Relaxed structures: LiAg2H6

In LiAg2H6, every Ag atom was replaced by Na, Cu, In or Au. Each began in the structure of LiAg2H6, and the atoms and the lattice relaxed within its symmetry.

LiCu2H6 (P321), held on the lattice of LiAg2H6, relaxed in PBEsol (VASP):
{"group": "P321", "cell": {"a": 4.624, "c": 4.321}, "sites": [["Cu", "2d", "1/3", "2/3", 0.2541], ["H", "3e", 0, 0.506, 0], ["H", "3f", 0, 0.4945, 0.5], ["Li", "1a", 0, 0, 0]]}
